Relaxed structures: Al2GaP2As

Films of Al2GaP2As with (11-20) faces were cut to different thicknesses. Each has the bulk's composition, and bare surfaces. Indices refer to the conventional cell of the ordered crystal (P3m1). The in-plane lattice was held at the bulk's, and all atoms relaxed.

The (11-20) surface of Al2GaP2As (P3m1), 3.9 Å film, relaxed in PBE (VASP):
12
Lattice="9.6677 0 0 0 6.837 0 0 0 14.9736" pbc="T T F"
As 2.29 3.607 6.169
P 8.717 1.308 6.366
P 5.529 5.884 6.356
Al 0.101 3.22 7.221
Ga 3.368 5.555 7.215
Al 6.581 0.938 7.251
Al 6.581 4.357 7.722
Ga 3.368 2.136 7.758
Al 0.101 6.638 7.752
P 5.529 2.465 8.617
P 8.717 4.726 8.607
As 2.29 0.188 8.805

The (11-20) surface of Al2GaP2As (P3m1), 5.9 Å film, relaxed in PBE (VASP):
18
Lattice="9.6677 0 0 0 6.837 0 0 0 16.9472" pbc="T T F"
As 2.427 3.374 6.178
P 8.816 1.152 6.355
P 5.692 5.707 6.353
Ga 3.399 5.528 6.816
Al 6.561 0.968 6.919
Al 0.077 3.236 6.885
As 2.285 0.156 8.474
Al 9.452 0.195 8.474
Ga 3.114 2.504 8.474
P 5.541 2.456 8.474
Al 6.339 4.745 8.474
P 8.754 4.708 8.474
Al 6.561 0.968 10.028
Al 0.077 3.236 10.063
Ga 3.399 5.528 10.131
P 8.816 1.152 10.593
P 5.692 5.707 10.594
As 2.427 3.374 10.77

The (11-20) surface of Al2GaP2As (P3m1), 7.9 Å film, relaxed in PBE (VASP):
24
Lattice="9.6677 0 0 0 6.837 0 0 0 18.9208" pbc="T T F"
As 2.422 3.375 6.134
P 5.688 5.708 6.348
P 8.827 1.148 6.359
Ga 3.418 5.473 6.9
Al 6.604 0.919 7.03
Al 0.12 3.188 7
Ga 3.193 2.413 8.314
Al 9.517 0.113 8.372
Al 6.367 4.677 8.375
As 2.329 0.104 8.516
P 5.589 2.404 8.531
P 8.767 4.664 8.525
P 8.767 1.245 10.395
As 2.329 3.522 10.405
P 5.589 5.822 10.39
Al 6.367 1.258 10.545
Al 9.517 3.532 10.548
Ga 3.193 5.832 10.607
Al 6.604 4.337 11.891
Al 0.12 6.606 11.921
Ga 3.418 2.055 12.021
P 5.688 2.289 12.573
P 8.827 4.566 12.562
As 2.422 6.794 12.786
